Crystal record: CeIrCoSi2 (I-4m2)

CeIrCoSi2 was built from LaIrCoSi2 (I-4m2) by replacing La by Ce.

We optimised the atoms and lattice with plane-wave r2SCAN in VASP, keeping the symmetry. We then ran SCAN (GPAW) on the result. For comparison we relaxed it with PBEsol (VASP) and the machine-learned potential MACE-MPA-0.

Computing times, on virtual CPUs of a shared AMD EPYC server
Method | k-points | One run
r2SCAN (VASP) | 9×9×9 | not given
r2SCAN (GPAW) | 9×9×9 | 4.1 min on 8 CPUs
PBEsol (VASP) | 9×9×9 | not given
SCAN (GPAW) | 9×9×9 | 8 min on 4 CPUs
rMS-RPBEl (VASP) | 9×9×9 | not given
MACE-MPA-0 | n/a | under 1 s on 1 CPU
One run is the wall time to compute the 5-atom cell from scratch, at fixed geometry with those k-points, plus any analysis of its bands, orbitals and charges, which differs between methods.

The properties listed below are for a state with no moment on Co. PBEsol: Without U the 4f levels lie too near the Fermi level. The density of states is a broadened average over interpolated bands, and can be 20% or more from the value at the Fermi level itself.

The crystal is tetragonal (I-4m2). Its primitive cell in fractional coordinates:
a, b, c = 3.993, 3.993, 5.749 Å; α, β, γ = 110.32°, 69.68°, 90°
Si 0.3747 0.6253 0.2506
Si 0.6253 0.3747 0.7494
Co 0.25 0.25 0.5
Ce 0 0 0
Ir 0.75 0.75 0.5

Method | Formation energy (eV/atom) | Volume per atom (Å³) | Bulk modulus (GPa) | Density of states at E_F (states/eV per atom)
r2SCAN | −0.909 | 15.97 | n/a | 0.92
PBEsol | −0.924 | 15.65 | n/a | 1.12
MACE-MPA-0 | −0.899 | 16.28 | 144 | n/a
SCAN | n/a | n/a | n/a | 1.01

It has no band gap in r2SCAN, and the states at the Fermi level are mainly Ce f. In GPAW, r2SCAN gives a density of states at E_F of 1.15 states/eV per atom. The hybrid HSE06 in the program VASP has no result, as it failed a test of convergence.

At 0 K, MACE-MPA-0 finds no imaginary vibration in a supercell of 40 atoms.